Relaxed structures: MgZnSSe

Films of MgZnSSe with (11-20) faces were cut to different thicknesses. Each has the bulk's composition, and bare surfaces. Indices refer to the conventional cell of the ordered crystal (R3m). The in-plane lattice was held at the bulk's, and all atoms relaxed.

The (11-20) surface of MgZnSSe (R3m), 4.0 Å film, relaxed in r2SCAN (VASP):
8
Lattice="6.9273 -0.0012 0 -2.3172 6.543 0 0 0 14.998" pbc="T T F"
Se -0.981 5.491 6.33
S 3.679 2.407 6.386
Zn 5.578 3.288 7.208
Mg 3.256 0.262 7.274
Mg 2.097 3.534 7.724
Zn 6.736 0.016 7.79
S 2.521 5.678 8.612
Se 0.177 2.22 8.668

The (11-20) surface of MgZnSSe (R3m), 4.0 Å film, relaxed in PBEsol (VASP):
8
Lattice="6.9111 0 0 -2.3106 6.5243 0 0 0 14.998" pbc="T T F"
Se -0.945 5.442 6.346
S 3.672 2.417 6.359
Zn 5.567 3.243 7.219
Mg 3.213 0.316 7.35
Mg 2.057 3.578 7.648
Zn 4.412 6.505 7.779
S 2.516 5.679 8.639
Se 0.21 2.18 8.652

The (11-20) surface of MgZnSSe (R3m), 6.0 Å film, relaxed in r2SCAN (VASP):
12
Lattice="6.9273 -0.0012 0 -2.3172 6.543 0 0 0 16.9961" pbc="T T F"
Se -1.194 5.688 6.349
S 3.531 2.447 6.423
Mg 3.399 0.11 6.788
Zn 5.509 3.388 6.897
Se 0.072 2.34 8.498
Mg 2.493 3.221 8.498
S 2.473 5.671 8.498
Zn -2.18 6.388 8.498
Zn 5.509 3.388 10.099
Mg 3.399 0.11 10.208
S 3.531 2.447 10.573
Se -1.194 5.688 10.647

The (11-20) surface of MgZnSSe (R3m), 6.0 Å film, relaxed in PBEsol (VASP):
12
Lattice="6.9111 0 0 -2.3106 6.5243 0 0 0 16.9961" pbc="T T F"
Se -1.208 5.674 6.348
S 3.527 2.45 6.406
Mg 3.385 0.112 6.804
Zn 5.496 3.382 6.917
Se 0.078 2.323 8.498
Mg 2.507 3.203 8.498
S 2.482 5.653 8.498
Zn -2.17 6.361 8.498
Zn 5.496 3.382 10.079
Mg 3.385 0.112 10.192
S 3.527 2.45 10.59
Se -1.208 5.674 10.648

The (11-20) surface of MgZnSSe (R3m), 8.0 Å film, relaxed in r2SCAN (VASP):
16
Lattice="6.9273 -0.0012 0 -2.3172 6.543 0 0 0 18.9941" pbc="T T F"
Se -1.216 5.679 6.31
S 3.547 2.447 6.39
Mg 3.32 0.146 6.905
Zn 5.489 3.408 6.977
Mg 2.468 3.258 8.379
Zn -2.269 6.439 8.362
Se 0.052 2.369 8.551
S 2.428 5.693 8.557
S 3.586 2.422 10.437
Se -1.106 5.64 10.443
Zn -1.111 3.168 10.632
Mg 1.309 6.529 10.615
Zn 6.648 0.136 12.017
Mg 2.161 3.418 12.089
S 2.389 5.719 12.604
Se -0.058 2.408 12.684

The (11-20) surface of MgZnSSe (R3m), 8.0 Å film, relaxed in PBEsol (VASP):
16
Lattice="6.9111 0 0 -2.3106 6.5243 0 0 0 18.9941" pbc="T T F"
Se -1.228 5.661 6.318
S 3.547 2.449 6.362
Mg 3.294 0.16 6.952
Zn 5.481 3.392 6.991
Mg 2.471 3.254 8.357
Zn -2.263 6.41 8.374
Se 0.057 2.351 8.557
S 2.431 5.682 8.583
S 3.587 2.42 10.411
Se -1.098 5.614 10.437
Zn -1.107 3.148 10.62
Mg 1.316 6.517 10.638
Zn 6.637 0.13 12.003
Mg 2.138 3.422 12.043
S 2.392 5.711 12.632
Se -0.073 2.399 12.676
